Relaxed structures: ZrTiSn2S8

Biaxial strain was applied to a sheet of ZrTiSn2S8 in its plane. Positive strain is tensile. Only the atoms relaxed in the strained cells.

A sheet of ZrTiSn2S8, +1% biaxial strain in its plane, relaxed in PBE (VASP):
12
Lattice="0 -7.3082 0 6.4477 3.6541 0 0 0 15.9595" pbc="T T F"
S 5.397 1.827 6.508
S 2.235 -3.579 6.559
S 5.324 -1.827 6.563
S 2.235 -0.075 6.559
Sn 0 -3.654 7.98
Ti 3.224 -1.827 7.98
Sn 0 0 7.98
Zr 3.224 1.827 7.98
S 4.212 -3.579 9.4
S 1.124 -1.827 9.397
S 4.212 -0.075 9.4
S 1.051 -5.481 9.452

A sheet of ZrTiSn2S8, +2% biaxial strain in its plane, relaxed in PBE (VASP):
12
Lattice="0 -7.3805 0 6.5116 3.6903 0 0 0 15.9595" pbc="T T F"
S 5.449 1.845 6.524
S 2.257 -3.615 6.577
S 5.377 -1.845 6.577
S 2.257 -0.075 6.577
Sn 0 -3.69 7.98
Ti 3.256 -1.845 7.98
Sn 0 0 7.98
Zr 3.256 1.845 7.98
S 1.063 -5.535 9.435
S 4.255 -3.615 9.382
S 1.135 -1.845 9.383
S 4.255 -0.075 9.382

A sheet of ZrTiSn2S8, +4% biaxial strain in its plane, relaxed in PBE (VASP):
12
Lattice="0 -7.5252 0 6.6392 3.7626 0 0 0 15.9595" pbc="T T F"
S 2.299 -3.687 6.615
S 5.482 -1.881 6.605
S 2.299 -0.075 6.615
S 5.552 1.881 6.558
Sn 0 -3.763 7.98
Ti 3.32 -1.881 7.98
Sn 0 0 7.98
Zr 3.32 1.881 7.98
S 4.34 -3.687 9.345
S 4.34 -0.075 9.345
S 1.088 -5.644 9.402
S 1.157 -1.881 9.354
